Computed properties of CsMgZn3Bi3 (Pmm2)

This crystal was derived from CsCdZn3As3 (Pmm2) by replacing Cd by Mg, then replacing As by Bi.

Method
r2SCAN: meta-GGA DFT (our DFT code), gave the structure
PBEsol: plane-wave DFT (our DFT code), relaxed for itself
MACE-MPA-0: machine-learned potential, relaxed for itself
SG4: plane-wave DFT (VASP), relaxed for itself

Computing times, on virtual CPUs of a shared Intel Xeon server
Method | k-points | One run
r2SCAN (our DFT code) | 9×9×4 | 3.7 min on 4 CPUs
PBEsol (our DFT code) | 9×9×4 | 3.5 min on 2 CPUs
SG4 (VASP) | 9×9×4 | not given
r2SCAN+SOC (our DFT code) | 9×9×4 | 7 min on 4 CPUs
HSE06 (our DFT code) | 9×9×4 | 3.9 min on 12 CPUs
r2SCANh (our DFT code) | 4×4×2 | 3.9 min on 2 CPUs
MACE-MPA-0 | n/a | under 1 s on 1 CPU
One run is the wall time to compute the 8-atom cell from scratch, at fixed geometry with those k-points, plus any analysis of its bands, orbitals and charges, which differs between methods. Semilocal runs correct the energies, forces and stresses of r2SCANh (our DFT code) for a coarse k-mesh, and a single run's time leaves them out.

A machine-learned potential finds that this structure, once disturbed, distorts and gains at least 5 meV per atom. SG4 is a GGA for solids, built on the semiclassical atom's expansion to fourth order.

Properties
Property | Method and value
Formation energy (eV/atom) | r2SCAN gives −0.191, PBEsol gives −0.102, MACE-MPA-0 gives −0.127, SG4 gives −0.067
Volume per atom (Å³) | r2SCAN gives 30.74, PBEsol gives 29.61, MACE-MPA-0 gives 31.77, SG4 gives 29.45
Highest TO phonon at Γ (cm⁻¹) | r2SCAN gives 235, PBEsol gives 232, MACE-MPA-0 gives 210

It has no band gap in r2SCAN. It has none in HSE06 either. Local-orbital optB88-vdW in the program CP2K has no result, as its relaxation didn't settle in 14 steps.

Stability
At 0 K, r2SCAN finds it unstable, with imaginary vibration at the zone centre (down to 29i cm⁻¹).

Structure
The crystal is orthorhombic (Pmm2). Its primitive cell in extended XYZ format, in Å:
8
Lattice="0 -4.586 0 0 0 4.621 -11.6032 0 0" pbc="T T T"
Zn -3.997 0 2.31
Zn -7.7 0 2.31
Zn -7.666 -2.293 0
Bi -5.913 0 0
Bi -2.406 -2.293 2.31
Bi -9.229 -2.293 2.31
Mg -4.085 -2.293 0
Cs -0.016 0 0